Relaxed structures: TaW2Mo2N5

In TaW2Mo2N5, one N atom in 20 (next to 3 Mo and 3 W) was replaced by C or O. All runs used one cell of 40 atoms, in which the atoms and the lattice relaxed.

TaW2Mo2N5 (P3m1), relaxed in PBE:
{"group": "P3m1", "cell": {"a": 2.893, "c": 14.358}, "sites": [["Mo", "1a", 0, 0, 0.7021], ["Mo", "1a", 0, 0, 0.8989], ["N", "1c", "2/3", "1/3", 0.0037], ["N", "1c", "2/3", "1/3", 0.2004], ["N", "1c", "2/3", "1/3", 0.3982], ["N", "1c", "2/3", "1/3", 0.5998], ["N", "1c", "2/3", "1/3", 0.7981], ["Ta", "1a", 0, 0, 0.5011], ["W", "1a", 0, 0, 0.0985], ["W", "1a", 0, 0, 0.299]]}

C substituting for N (next to 3 Mo and 3 W) in TaW2Mo2N5 (P3m1), 1 in 20, relaxed in PBE:
{"group": "P3m1", "cell": {"a": 5.793, "c": 14.33}, "sites": [["C", "1a", 0, 0, 0.0001], ["Mo", "1c", "2/3", "1/3", 0.1008], ["Mo", "1c", "2/3", "1/3", 0.2978], ["Mo", "3d", 0.1655, 0.331, 0.1002], ["Mo", "3d", 0.1667, 0.3334, 0.2976], ["N", "1a", 0, 0, 0.202], ["N", "1a", 0, 0, 0.3998], ["N", "1a", 0, 0, 0.6023], ["N", "1a", 0, 0, 0.8], ["N", "3d", 0.0002, 0.5001, 0.6019], ["N", "3d", 0.0018, 0.5009, 0.9967], ["N", "3d", 0.5, 0.0001, 0.3999], ["N", "3d", 0.5007, 0.0014, 0.7994], ["N", "3d", 0.5008, 0.0016, 0.2006], ["Ta", "1c", "2/3", "1/3", 0.499], ["Ta", "3d", 0.1667, 0.3334, 0.4988], ["W", "1c", "2/3", "1/3", 0.7012], ["W", "1c", "2/3", "1/3", 0.9016], ["W", "3d", 0.1652, 0.3304, 0.9021], ["W", "3d", 0.1665, 0.333, 0.7012]]}

O substituting for N (next to 3 Mo and 3 W) in TaW2Mo2N5 (P3m1), 1 in 20, relaxed in PBE:
{"group": "P3m1", "cell": {"a": 5.791, "c": 14.469}, "sites": [["Mo", "1c", "2/3", "1/3", 0.1064], ["Mo", "1c", "2/3", "1/3", 0.3016], ["Mo", "3d", 0.1654, 0.3308, 0.2993], ["Mo", "3d", 0.1845, 0.3691, 0.1042], ["N", "1a", 0, 0, 0.2044], ["N", "1a", 0, 0, 0.4017], ["N", "1a", 0, 0, 0.6021], ["N", "1a", 0, 0, 0.8004], ["N", "3d", 0.0011, 0.5006, 0.4013], ["N", "3d", 0.5001, 0.0002, 0.6012], ["N", "3d", 0.5003, 0.0006, 0.9927], ["N", "3d", 0.5005, 0.001, 0.7965], ["N", "3d", 0.5034, 0.0067, 0.207], ["O", "1a", 0, 0, 0.9869], ["Ta", "1c", "2/3", "1/3", 0.499], ["Ta", "3d", 0.1666, 0.3332, 0.4994], ["W", "1c", "2/3", "1/3", 0.6995], ["W", "1c", "2/3", "1/3", 0.9005], ["W", "3d", 0.1683, 0.3366, 0.6998], ["W", "3d", 0.1732, 0.3463, 0.8978]]}
